Computed properties of RbKNa2SeS (Imm2)

RbKNa2SeS was built from RbKNa2Se2 (P4mm) by replacing 50% of the Se by S in an ordered pattern.

Method
Our DFT code relaxed the cell in r2SCAN, with our DFT code's soft PAW datasets, plane waves to 500 eV, Gaussian smearing of 0.02 eV. That geometry also served for the hybrid HSE06 (VASP). A copy was also relaxed with PBEsol (our DFT code).

Computing times, on virtual CPUs of a shared AMD EPYC server
Method | k-points | One run
r2SCAN (our DFT code) | 4×4×4 | 1.9 min on 1 CPU
PBEsol (our DFT code) | 4×4×4 | 66 s on 1 CPU
r2SCAN+D4 (our DFT code) | 4×4×4 | 60 s on 1 CPU
LMBJ (VASP) | 4×4×4 | not given
ωB97X (VASP) | 2×2×2 | not given
HSE06 (VASP) | 2×2×2 | not given
One run is the wall time to compute the 12-atom cell from scratch, at fixed geometry with those k-points, plus any analysis of its bands, orbitals and charges, which differs between methods.

The formation energy's elemental references include the S8 molecule.

Properties
Property | r2SCAN | HSE06 | PBEsol
Band gap (eV) | 2.78 | 3.17 | 2.15
Formation energy (eV/atom) | −1.293 | n/a | −1.084
Volume per atom (Å³) | 28.46 | n/a | 27.89
Mean static permittivity | 8.5 | n/a | 9.6

In r2SCAN the valence edge is mainly Se p and S p. ωB97X typically makes a semiconductor's gap 4.2 eV too wide. The hybrid ωB97X in the program VASP disagrees on the band gap, giving 7.51 eV. LMBJ in the program VASP disagrees on the band gap, giving 4.53 eV.

Stability
At 0 K, r2SCAN finds no imaginary vibration at the zone centre. Its r2SCAN energy of mixing from RbKNa2Se2 and RbKNa2S2 in the P4mm structure is +4 meV/atom.

Structure
data_RbKNa2SeS
_symmetry_space_group_name_H-M 'Imm2'
_symmetry_Int_Tables_number 44
_cell_length_a 6.684
_cell_length_b 6.703
_cell_length_c 15.247
_cell_angle_alpha 90
_cell_angle_beta 90
_cell_angle_gamma 90
loop_
_atom_site_label
_atom_site_fract_x
_atom_site_fract_y
_atom_site_fract_z
Na1 0.2498 0.2562 0.176
K1 0 0.5 0.3488
K2 0.5 0 0.3538
S1 0 0 0.7784
Se1 0 0 0.2843
S2 0 0.5 0.0726
Se2 0.5 0 0.0676
Rb1 0 0 0.9969
Rb2 0 0 0.5037